Relaxed structures: ZnGeN2

Films of ZnGeN2 with (11-20) faces were cut to different thicknesses. Each has the bulk's composition, and bare surfaces. Indices refer to the conventional cell of the ordered crystal (R3m). The in-plane lattice was held at the bulk's, and all atoms relaxed.

The (11-20) surface of ZnGeN2 (R3m), 9.6 Å film, relaxed in PBEsol (VASP):
24
Lattice="5.5643 0.0009 0 -1.8218 5.2036 0 0 0 20.9656" pbc="T T F"
N -0.63 4.473 6.196
Ge 2.686 0.002 6.715
N 2.995 1.777 6.714
Zn -0.827 2.648 6.693
Zn -1.611 5.095 7.994
N 0.274 1.842 8.058
Ge 1.963 2.451 8.085
N 2.016 4.391 8.104
N -0.654 4.449 9.622
N 2.908 1.804 9.731
Zn -0.675 2.468 9.709
Ge 1.04 5.044 9.7
N 1.997 4.406 11.234
N 0.257 1.847 11.344
Ge 1.951 2.443 11.265
Zn -1.586 5.07 11.257
N 2.927 1.789 12.861
N -0.637 4.443 12.907
Ge 1.052 5.052 12.881
Zn -0.7 2.493 12.972
Zn 0.084 0.046 14.273
Ge 1.775 2.603 14.25
N 2.084 4.379 14.252
N 0.281 1.871 14.77
